Relaxed structures: Pt2PdAl

In Pt2PdAl, every Al atom was replaced by Si or Ga. Each began in the structure of Pt2PdAl, and the atoms and the lattice relaxed within its symmetry.

Pt2PdSi (Fmmm), unstable to distortion according to a learned potential, relaxed in PBEsol:
{"group": "Fmmm", "cell": {"a": 7.612, "b": 7.622, "c": 7.871}, "sites": [["Pd", "8g", 0.1833, 0, 0.5], ["Pt", "8f", 0.25, 0.25, 0.25], ["Pt", "8h", 0, 0.1864, 0], ["Si", "8i", 0, 0, 0.2478]]}

Pt2PdGa (Fmmm), relaxed in PBEsol:
{"group": "Fmmm", "cell": {"a": 7.624, "b": 7.721, "c": 7.946}, "sites": [["Ga", "8i", 0, 0, 0.2481], ["Pd", "8g", 0.2037, 0, 0.5], ["Pt", "8f", 0.25, 0.25, 0.25], ["Pt", "8h", 0, 0.2066, 0]]}

Pt2PdSi (Fmmm), held on the lattice of Pt2PdAl, relaxed in r2SCAN:
{"group": "Fmmm", "cell": {"a": 7.651, "b": 7.706, "c": 7.958}, "sites": [["Pd", "8g", 0.18, 0, 0.5], ["Pt", "8f", 0.25, 0.25, 0.25], ["Pt", "8h", 0, 0.1837, 0], ["Si", "8i", 0, 0, 0.2462]]}

Pt2PdSi (Fmmm), held on the lattice of Pt2PdAl, relaxed in PBEsol:
{"group": "Fmmm", "cell": {"a": 7.646, "b": 7.656, "c": 7.897}, "sites": [["Pd", "8g", 0.1827, 0, 0.5], ["Pt", "8f", 0.25, 0.25, 0.25], ["Pt", "8h", 0, 0.186, 0], ["Si", "8i", 0, 0, 0.2476]]}
